Relaxed structures: Ba2ScNbO6

The amount of Ti in Ba2ScNbO6 was varied, by putting it in place of one Nb atom in cells of 70 and 40 atoms. In each cell the atoms and the lattice relaxed.

Ti substituting for Nb in Ba2ScNbO6 (Fm-3m), 14.3% Ti, relaxed in PBEsol:
{"group": "R-3", "cell": {"a": 15.301, "c": 14.165}, "sites": [["Ba", "6c", 0, 0, 0.2466], ["Ba", "18f", 0.0471, 0.8122, 0.9176], ["Ba", "18f", 0.0474, 0.8092, 0.4165], ["Nb", "18f", 0.0474, 0.8092, 0.6664], ["O", "18f", 0.0025, 0.5031, 0.2521], ["O", "18f", 0.0207, 0.404, 0.5857], ["O", "18f", 0.023, 0.9077, 0.0807], ["O", "18f", 0.0244, 0.9021, 0.5853], ["O", "18f", 0.0269, 0.4056, 0.0812], ["O", "18f", 0.0684, 0.2138, 0.2523], ["O", "18f", 0.0746, 0.2147, 0.7476], ["Sc", "3b", 0, 0, 0.5], ["Sc", "18f", 0.0468, 0.8105, 0.1657], ["Ti", "3a", 0, 0, 0]]}

Ti substituting for Nb in Ba2ScNbO6 (Fm-3m), 25% Ti, spin-polarized, relaxed in PBEsol:
{"group": "Pm-3m", "cell": {"a": 8.171}, "sites": [["Ba", "8g", 0.2534, 0.2534, 0.2534], ["Nb", "3d", 0, 0, 0.5], ["O", "6e", 0, 0, 0.257], ["O", "6f", 0.2575, 0.5, 0.5], ["O", "12h", 0, 0.2435, 0.5], ["Sc", "1a", 0, 0, 0], ["Sc", "3c", 0, 0.5, 0.5], ["Ti", "1b", 0.5, 0.5, 0.5]]}
